MoRu7 (Cmm2)

The starting structure is that of Ru (P6_3/mmc), with 1/8 of the Ru replaced by Mo in one ordered arrangement.

How was it computed?
We optimised the atoms and lattice with plane-wave r2SCAN in our DFT code, keeping the symmetry. For comparison we relaxed it with the hybrid HSE06 (our DFT code) and PBEsol (our DFT code).

Computing times, on virtual CPUs of a shared AMD EPYC server
Method | k-points | One run
r2SCAN (our DFT code) | 8×8×8 | 2 min on 1 CPU
PBEsol (our DFT code) | 8×8×8 | 83 s on 1 CPU
rMS-RPBEl (VASP) | 8×8×8 | not given
r2SCAN+SOC (our DFT code) | 8×8×8 | 3.7 min on 2 CPUs
HSE06 (our DFT code) | 7×7×7 | 69 s on 6 CPUs
One run is the wall time to compute the 8-atom cell from scratch, at fixed geometry with those k-points, plus any analysis of its bands, orbitals and charges, which differs between methods.

The resistivity is only the part that phonons cause in a perfect, ordered crystal, by the Boltzmann equation with harmonic phonons and no thermal expansion. In tests, half of 74 compounds measured 1.1 to 2 times r2SCAN's value, or 1.2 to 2.1 times PBEsol's, in part from their defects. A quarter measured more, carbides often several times as much, and a few about a third less than was computed. The mean over directions is the inverse of the mean conductivity, and is near a polycrystal's value. HSE06 tends to make a metal's bands too wide and its moments too large, so a GGA is often nearer to measurement.

Where are the atoms?
The crystal is orthorhombic (Cmm2). Its primitive cell in POSCAR format:
MoRu7
1.0
2.7202 -4.288 0
2.7202 4.288 0
0 0 4.7106
Mo Ru
1 7
Direct
0.5 0.5 0.6642
0.7539 0.7539 0.171
0.25 0.75 0.3323
0 0.5 0.8336
0.2461 0.2461 0.171
0.75 0.25 0.3323
0 0 0.662
0.5 0 0.8336

What does the calculation predict?
Property | Method and value
Formation energy (eV/atom) | r2SCAN gives −0.026, HSE06 gives −0.032, PBEsol gives −0.029
Volume per atom (Å³) | r2SCAN gives 13.74, HSE06 gives 13.45, PBEsol gives 13.55
Resistivity from phonons at 300 K (mean over directions), in μΩ cm | r2SCAN gives 15.2, PBEsol gives 13.9
Bulk modulus (GPa) | PBEsol gives 337

It has no band gap in r2SCAN, and the states at the Fermi level are mainly Ru d. It has none in HSE06 either. The tight-binding model GFN1-xTB disagrees on the volume per atom, giving 14.73 Å³.

What is known of its stability?
At 0 K, r2SCAN finds no imaginary vibration in a supercell of 96 atoms.